Tetragonal ThCo2Ge2 from first principles

This crystal was built from ThPt2Ge2 (P4/nmm) by replacing Pt by Co.

How was it computed?
r2SCAN: meta-GGA DFT, gave the structure
PBEsol: plane-wave DFT, relaxed for itself
SevenNet-0: machine-learned potential, relaxed for itself

Computing times, on virtual CPUs of a shared Intel Xeon (Granite Rapids) server
Method | k-points | One run
r2SCAN | 7×7×3 | 2.9 min on 2 CPUs
PBEsol | 7×7×3 | 2.4 min on 1 CPU
SevenNet-0 | n/a | under 1 s on 1 CPU
One run is the wall time to compute the 10-atom cell from scratch, at fixed geometry with those k-points, plus any analysis of its bands, orbitals and charges, which differs between methods.

r2SCAN tends to overstate a metal's moments. The density of states is a broadened average over interpolated bands, and can be 20% or more from the value at the Fermi level itself. The spins were started parallel, and another order may lie lower.

What does the calculation predict?
Property | r2SCAN | PBEsol | SevenNet-0
Formation energy (eV/atom) | −0.531 | −0.661 | −0.646
Spin moment per atom (μB) | 0.12 | 0.04 | n/a
Volume per atom (Å³) | 16.40 | 15.95 | 16.68
Bulk modulus (GPa) | n/a | n/a | 140
Density of states at E_F (states/eV per atom) | 0.78 | 0.90 | n/a

It has no band gap in r2SCAN, and the states at the Fermi level are mainly Co d and Th d.

What is known of its stability?
At 0 K, SevenNet-0 finds no imaginary vibration in a supercell of 40 atoms.

Where are the atoms?
The crystal is tetragonal (P4/nmm). Its primitive cell in POSCAR format:
ThCo2Ge2
1.0
-4.1596 0 0
0 -4.1596 0
0 0 9.4759
Ge Co Th
4 4 2
Direct
0 0 0.5
0.5 0.5 0.5
0 0.5 0.8746
0.5 0 0.1254
0 0 0
0.5 0.5 0
0 0.5 0.625
0.5 0 0.375
0 0.5 0.2475
0.5 0 0.7525